Monoclinic CuNbSe3 from first principles

This crystal was modelled from CuNbO3 (C2/m) by replacing O by Se.

The geometry is from r2SCAN (VASP, 520 eV cutoff) under symmetry constraints. Single-point runs followed with the hybrid HSE06 (VASP). Values from PBEsol (VASP) follow a separate relaxation.

Computing times, on virtual CPUs of a shared Intel Xeon server
Method | k-points | One run
r2SCAN (VASP) | 4×4×4 | 9.3 min on 16 CPUs
PBEsol (VASP) | 4×4×4 | 3.7 min on 12 CPUs
HSE06 (VASP) | 2×2×2 | 13 min on 16 CPUs
One run is the wall time to compute the 20-atom cell from scratch, at fixed geometry with those k-points, plus any analysis of its bands, orbitals and charges, which differs between methods.

An atom moved by 1.1 Å as the cell relaxed, so its bonds may not be those that it was built with. The cell's proportions changed by 40% as it relaxed. A machine-learned potential finds that this structure, once disturbed, distorts and gains at least 23 meV per atom. The density of states is a broadened average over interpolated bands, and can be 20% or more from the value at the Fermi level itself.

Property | Method and value
Band gap (eV) | r2SCAN gives 0.06, HSE06 gives 0.43, PBEsol gives 0.00
Formation energy (eV/atom) | r2SCAN gives −0.505, PBEsol gives −0.367
Volume per atom (Å³) | r2SCAN gives 23.47, PBEsol gives 22.22
Density of states within 0.4 eV of E_F (states/eV per atom) | PBEsol gives 0.34

At 0 K, the machine-learned potential MACE-MPA-0 finds it unstable, with imaginary vibration at the zone centre (down to 54i cm⁻¹).

The crystal is monoclinic (C2/m). Its primitive cell in extended XYZ format, in Å:
20
Lattice="6.2141 -5.5355 -0.4336 6.2141 5.5355 -0.4336 -0.7369 0 6.8744" pbc="T T T"
Se 1.158 0 2.628
Se 10.533 0 3.379
Se 4.488 0 0.334
Se 7.204 0 5.674
Se 7.32 -3.621 5.171
Se 4.371 3.621 0.837
Se 4.371 -3.621 0.837
Se 7.32 3.621 5.171
Se 7.434 -1.841 2.041
Se 4.257 1.841 3.966
Se 4.257 -1.841 3.966
Se 7.434 1.841 2.041
Cu 6.214 -4.22 -0.434
Cu 6.214 4.22 -0.434
Cu 2.087 0 0.476
Cu 9.604 0 5.531
Nb 5.846 -3.353 3.004
Nb 5.846 3.353 3.004
Nb 2.812 0 5.058
Nb 8.879 0 0.949